Relaxed structures: Mo2MnSi

In Mo2MnSi, every Mo atom was replaced by V or W. Each began in the structure of Mo2MnSi, and the atoms and the lattice relaxed within its symmetry.

V2MnSi (Fm-3m), held on the lattice of Mo2MnSi, spin-polarized, relaxed in PBEsol (VASP) (doubtful):
{"group": "Fm-3m", "cell": {"a": 6.001}, "sites": [["Mn", "4a", 0, 0, 0], ["Si", "4b", 0, 0, 0.5], ["V", "8c", 0.25, 0.25, 0.25]]}
